Computed properties of Au4Zn3 (I4/mmm)

This crystal was derived from Au4Al3 (I4/mmm) by replacing Al by Zn.

The DFT code relaxed the cell in r2SCAN, with the DFT code's soft PAW datasets, plane waves to 500 eV, Gaussian smearing of 0.1 eV. A copy was also relaxed with PBEsol and the machine-learned potential PET-OMat-S.

Computing times, on virtual CPUs of a shared Intel Xeon server
Method | k-points | One run
r2SCAN | 12×12×12 | 3.6 min on 2 CPUs
PBEsol | 12×12×12 | 4.6 min on 1 CPU
HSE06 | 10×10×10 | 1.8 min on 16 CPUs
PET-OMat-S | n/a | under 1 s on 1 CPU
One run is the wall time to compute the 7-atom cell from scratch, at fixed geometry with those k-points, plus any analysis of its bands, orbitals and charges, which differs between methods.

A machine-learned potential finds that this structure, once disturbed, distorts and gains at least 12 meV per atom. The density of states is a broadened average over interpolated bands, and can be 20% or more from the value at the Fermi level itself.

Property | r2SCAN | PBEsol | PET-OMat-S
Formation energy (eV/atom) | −0.166 | −0.163 | −0.172
Volume per atom (Å³) | 16.27 | 15.81 | 16.83
Density of states at E_F (states/eV per atom) | 0.28 | 0.29 | n/a
Highest phonon at Γ (cm⁻¹) | 173 | 172 | 155

It has no band gap in r2SCAN. It has none in HSE06 either.

At 0 K, r2SCAN finds no imaginary vibration at the zone centre, though PET-OMat-S finds almost no stiffness against one strain.

The crystal is tetragonal (I4/mmm). Its primitive cell in extended XYZ format, in Å:
7
Lattice="-2.3998 0 2.3998 -2.3998 0 -2.3998 0 -9.8859 2.3998" pbc="T T T"
Zn 0 0 0
Zn -2.4 -4.185 0
Zn -2.4 -5.701 2.4
Au -2.4 -6.829 0
Au -2.4 -3.057 2.4
Au -2.4 -1.379 0
Au -2.4 -8.507 2.4